Monoclinic SnPdTe2S2 from first principles

SnPdTe2S2 was modelled from PtPdTe2S2 (P2/m; itself made from PdTe2 by substitution) by replacing Pt by Sn.

Method
Structure relaxed by r2SCAN in the program VASP. Relaxed separately: PBEsol (VASP) and the machine-learned potential PET-OMat-S.

Computing times, on virtual CPUs of a shared Intel Xeon server
Method | k-points | One run
r2SCAN (VASP) | 8×11×6 | not given
r2SCAN (GPAW) | 8×11×6 | 6.9 min on 8 CPUs
PBEsol (VASP) | 8×11×6 | not given
r2SCAN+rVV10 (VASP) | 8×11×6 | not given
HSEsol (VASP) | 4×6×4 | not given
PET-OMat-S | n/a | under 1 s on 1 CPU
One run is the wall time to compute the 6-atom cell from scratch, at fixed geometry with those k-points, plus any analysis of its bands, orbitals and charges, which differs between methods.

The formation energy's elemental references include the S8 molecule. The density of states is a broadened average over interpolated bands, and can be 20% or more from the value at the Fermi level itself.

Properties
Property | Method and value
Formation energy (eV/atom) | r2SCAN gives −0.246, PBEsol gives −0.240, PET-OMat-S gives −0.199
Volume per atom (Å³) | r2SCAN gives 24.98, PBEsol gives 23.33, PET-OMat-S gives 25.39
Bulk modulus (GPa) | PET-OMat-S gives 30
Density of states at E_F (states/eV per atom) | r2SCAN gives 0.19, PBEsol gives 0.26

It has no band gap in r2SCAN, and the states at the Fermi level are mainly Te p, S p and Pd d.

Stability
At 0 K, PET-OMat-S finds no imaginary vibration in a supercell of 48 atoms.

Structure
{"space_group": "P2/m (No. 10)", "abc_angstrom": [5.822, 3.823, 6.735], "angles": [90, 90.89, 90], "sites": [["S", "2m", 0.816, 0, 0.149], ["Pd", "1b", 0, 0.5, 0], ["Te", "2n", 0.3318, 0.5, 0.3387], ["Sn", "1c", 0, 0, 0.5]]}